Relaxed structures: ZrOS

One point defect at a time was put into ZrOS: Zr vacancy; O interstitial; Li interstitial. The perfect cell has 24 atoms. Its lattice was held, and the atoms relaxed.

A neutral Zr vacancy in ZrOS (P4/nmm), 24-atom cell, relaxed in r2SCAN (VASP):
{"group": "I4mm", "cell": {"a": 7.202, "c": 12.751}, "sites": [["O", "8d", 0, 0.2449, 0.2479], ["O", "8d", 0, 0.2689, 0.7589], ["S", "2a", 0, 0, 0.4333], ["S", "2a", 0, 0, 0.9395], ["S", "4b", 0, 0.5, 0.4441], ["S", "8c", 0.2431, 0.2431, 0.0589], ["Zr", "2a", 0, 0, 0.1465], ["Zr", "4b", 0, 0.5, 0.1574], ["Zr", "8c", 0.2495, 0.2495, 0.8407]]}

A neutral O interstitial in ZrOS (P4/nmm), 24-atom cell, relaxed in r2SCAN (VASP):
25
Lattice="0 7.2023 0 -7.2023 0 0 3.6012 3.6012 6.3753" pbc="T T T"
O -1.756 1.789 0.018
O -3.532 3.609 0.005
O -1.732 5.39 0.013
O -3.532 7.171 0.005
O -7.145 3.551 0.093
O -7.145 7.229 0.093
Zr -5.281 3.58 1.224
Zr -5.281 7.2 1.224
Zr -1.786 3.625 1.294
Zr -1.786 7.155 1.294
O 0.996 1.789 1.891
S -3.479 1.789 2.378
S -3.579 5.39 2.39
S 0.04 5.39 2.39
S -0.416 1.789 2.599
S 1.823 3.55 4.013
S 1.823 7.23 4.013
S -1.839 3.633 4.059
S -1.839 7.148 4.059
Zr 0.09 5.39 5.093
Zr -3.56 5.39 5.185
Zr -3.565 8.991 5.161
Zr 0.031 8.991 5.188
O -1.637 5.39 6.248
O -1.767 8.991 6.375

A neutral O interstitial in ZrOS (P4/nmm), 24-atom cell, relaxed in PBE (Quantum ESPRESSO):
25
Lattice="0 7.2204 0 -7.2204 0 0 3.6102 3.6102 6.3914" pbc="T T T"
O -1.762 1.794 0.021
O -3.542 3.619 0.005
O -1.738 5.404 0.01
O -3.542 7.189 0.005
O -7.164 3.563 0.091
O -7.164 7.244 0.091
Zr -5.294 3.591 1.229
Zr -5.294 7.216 1.229
Zr -1.791 3.637 1.299
Zr -1.791 7.171 1.299
O 1.01 1.794 1.908
S -3.482 1.794 2.397
S -3.585 5.404 2.408
S 0.042 5.404 2.405
S -0.429 1.794 2.614
S 1.83 3.564 4.014
S 1.83 7.243 4.014
S -1.844 3.645 4.057
S -1.844 7.162 4.057
Zr 0.09 5.404 5.103
Zr -3.573 5.404 5.196
Zr -3.574 9.014 5.171
Zr 0.029 9.014 5.2
O -1.643 5.404 6.259
O -1.771 9.014 6.388

A neutral Li interstitial in ZrOS (P4/nmm), 24-atom cell, relaxed in r2SCAN (VASP):
{"group": "I-4m2", "cell": {"a": 7.202, "c": 12.751}, "sites": [["Li", "2c", 0, 0.5, 0.25], ["O", "2a", 0, 0, 0], ["O", "2b", 0, 0, 0.5], ["O", "4f", 0, 0.5, 0.002], ["O", "8g", 0.2481, 0.2481, 0], ["S", "8i", 0, 0.2373, 0.3167], ["S", "8i", 0, 0.2513, 0.8153], ["Zr", "8i", 0, 0.2443, 0.0963], ["Zr", "8i", 0, 0.2538, 0.5988]]}

A neutral Li interstitial in ZrOS (P4/nmm), 24-atom cell, relaxed in PBE (Quantum ESPRESSO):
{"group": "I-4m2", "cell": {"a": 7.22, "c": 12.783}, "sites": [["Li", "2c", 0, 0.5, 0.25], ["O", "2a", 0, 0, 0], ["O", "2b", 0, 0, 0.5], ["O", "4f", 0, 0.5, 0.0022], ["O", "8g", 0.2481, 0.2481, 0], ["S", "8i", 0, 0.2365, 0.3157], ["S", "8i", 0, 0.2516, 0.8145], ["Zr", "8i", 0, 0.2444, 0.0965], ["Zr", "8i", 0, 0.2539, 0.599]]}
